Orthorhombic HoCoZn2P3 from first principles

The starting structure is that of PrZn3As3 (Pm), with Pr replaced by Ho, the Zn on one of its sites replaced by Co, and As replaced by P.

VASP relaxed the atoms and the lattice in PBE, with PBE PAW potentials (P, Co, Zn, Ho_3), a 520 eV cutoff, Gaussian smearing of 0.1 eV and 8×2×8 k-points along the computed cell's own vectors. The spins are collinear and spin–orbit coupling is left out, so no moment has an orbital part. An atom's moment is the part within a sphere round it, so the atoms' moments needn't add up to the cell's. In a test, a search of spin orders like the one below ended with antiparallel spins for three in four known antiferromagnets, and with parallel ones for seven in eight ferromagnets.

Computing times, on virtual CPUs of a shared Intel Xeon server
Method | k-points | Work | Runs | Total CPU time
PBE (VASP) | 8×2×8 | 1 cell of 14 atoms, relaxed | 16 | 42 h
A total includes any relaxation, mostly from another method's geometry, and further runs for band edges, spin states, other properties or references, whose cells and meshes can differ.

A machine-learned potential finds that the relaxed structure, once disturbed, distorts and gains about 10 meV per atom or more. The 4f electrons of Ho are frozen in the core, as in Ho³⁺, so no computed moment includes theirs. By Hund's rules the free ion has 10 μB, from spin and orbit together, and a crystal's field can lower that. The PBE formation energy is against the pure elements, each relaxed by the same method, and has no fitted corrections. In a test on known compounds, such values lay typically 0.05 eV per atom from measured enthalpies, and over 0.18 in one case of ten. It doesn't show whether the crystal is stable against other compounds.

The crystal is orthorhombic, Amm2 (No. 38), with a = 18.921 Å, b = 3.911 Å, c = 6.788 Å. These and the sites are of the conventional cell, and the computed one has 14 atoms.

Element | Site | Position | Spin moment in PBE, without the 4f electrons of Ho (μB)
P | 4c | 0.1441, 0, 0.6604 | 0.00
P | 4c | 0.3244, 0, 0.3263 | 0.00
P | 2a | 0, 0, 0.3730 | 0.00
P | 2b | 1/2, 0, 0.6623 | 0.00
Co | 4c | 0.1170, 0, 0.3272 | 0.00
Zn | 4c | 0.3708, 0, 0.6595 | 0.00
Zn | 2a | 0, 0, 0.7069 | 0.00
Zn | 2b | 1/2, 0, 0.3292 | 0.00
Ho | 4c | 0.2348, 0, 0.9928 | 0.00

Net spin moment of the 14-atom cell, without the 4f electrons of Ho: PBE gives 0.01 μB
Formation energy: PBE gives −0.558 eV/atom
Volume: PBE gives 17.94 Å³ per atom

In PBE the state given has no atom with a moment of 0.1 μB or more, and no gap or one of under 0.1 eV. Its spins started with sizes of 2.5 μB on Co. The crystal was first relaxed from a start with parallel spins, and two other patterns of signs were then tried at that geometry. The first state is the one given. The nearest other had antiparallel spins that cancel, and lay within 1 meV per atom of Co of it, above or below. So small a difference leaves the true order open. The relaxation kept the symmetry of the atoms and their starting spins. Any distortions of under 0.02 Å were then averaged out. The crystal started in the space group Pm and ended in Amm2.